Computed properties of Al3NAs2 (P-3m1)

Al3NAs2 was built from In3PAs2 (P-3m1; itself made from InAs by substitution) by replacing In by Al, then replacing P by N.

We optimised the atoms and lattice with plane-wave r2SCAN in VASP, keeping the symmetry. For comparison we relaxed it with PBEsol (VASP), the machine-learned potential PET-OMAD-S and rVV10 (Quantum ESPRESSO).

Computing times, on virtual CPUs of a shared AMD EPYC server
Method | k-points | One run
r2SCAN (VASP) | 11×11×4 | not given
r2SCAN (GPAW) | 11×11×4 | 2.3 min on 4 CPUs
PBEsol (VASP) | 11×11×4 | not given
rVV10 (Quantum ESPRESSO) | 11×11×4 | not given
OFR2 (VASP) | 11×11×4 | not given
HSEsol (VASP) | 10×10×4 | not given
HSE06 (VASP) | 10×10×4 | not given
PET-OMAD-S | n/a | under 1 s on 1 CPU
One run is the wall time to compute the 6-atom cell from scratch, at fixed geometry with those k-points, plus any analysis of its bands, orbitals and charges, which differs between methods. HSEsol (VASP) takes its exact exchange from every second k-point along each axis. HSE06 (VASP) takes its exact exchange from every second k-point along each axis.

A machine-learned potential finds that this structure, once disturbed, distorts and gains at least 222 meV per atom. The density of states is a broadened average over interpolated bands, and can be 20% or more from the value at the Fermi level itself.

The crystal is trigonal (P-3m1). Its primitive cell in extended XYZ format, in Å:
6
Lattice="3.3898 0 0 -1.6949 2.9357 0 0 0 8.7853" pbc="T T T"
N 0 0 0
As 1.695 0.979 2.783
As 0 1.957 6.002
Al 0 1.957 1.133
Al 0 0 4.393
Al 1.695 0.979 7.652

At 0 K, r2SCAN finds it unstable against strain.

Formation energy (eV/atom): r2SCAN gives −0.220, PBEsol gives −0.223, PET-OMAD-S gives −0.246, rVV10 gives −0.119
Volume per atom (Å³): r2SCAN gives 14.57, PBEsol gives 14.57, PET-OMAD-S gives 14.47, rVV10 gives 15.46
Density of states at E_F (states/eV per atom): r2SCAN gives 0.23, PBEsol gives 0.28, rVV10 gives 0.30
Highest phonon at Γ (cm⁻¹): PBEsol gives 390, PET-OMAD-S gives 402

It has no band gap in r2SCAN, and the states at the Fermi level are mainly As p and Al s. It has none in HSEsol or HSE06 either.